Crystal record: Au6GaAlH12 (R-3m)

This crystal was built from Ag6GaAlF12 (R-3m; itself made from Ag3AlF6 by substitution) by replacing Ag by Au, then replacing F by H.

Method
PBEsol: plane-wave DFT (VASP), gave the structure
SevenNet-l3i5: machine-learned potential, relaxed for itself

Computing times, on virtual CPUs of a shared server
Method | k-points | One run
PBEsol (VASP) | 4×4×4 | 2.8 min on 2 CPUs
SevenNet-l3i5 | n/a | 1.6 s on 1 CPU
One run is the wall time to compute the 20-atom cell from scratch, at fixed geometry with those k-points, plus any analysis of its bands, orbitals and charges, which differs between methods.

An atom moved by 1.1 Å as the cell relaxed, so its bonds may not be those that it was built with. A machine-learned potential finds that this structure, once disturbed, distorts and gains at least 156 meV per atom.

Structure
data_Au6GaAlH12
_symmetry_space_group_name_H-M 'R-3m'
_symmetry_Int_Tables_number 166
_cell_length_a 6.715
_cell_length_b 6.715
_cell_length_c 20.291
_cell_angle_alpha 90
_cell_angle_beta 90
_cell_angle_gamma 120
loop_
_atom_site_label
_atom_site_fract_x
_atom_site_fract_y
_atom_site_fract_z
H1 0.1145 0.229 0.2008
H2 0.2293 0.1147 0.3
Al1 0 0 0
Ga1 0 0 0.5
Au1 0 0 0.3843
Au2 0 0 0.1148
Au3 0 0 0.2502

Properties
Property | PBEsol | SevenNet-l3i5
Formation energy (eV/atom) | 0.413 | 0.373
Volume per atom (Å³) | 13.21 | 12.43

It has no band gap in PBEsol.

Stability
At 0 K, SevenNet-l3i5 finds it unstable against strain. In PBEsol it is unstable against its elements.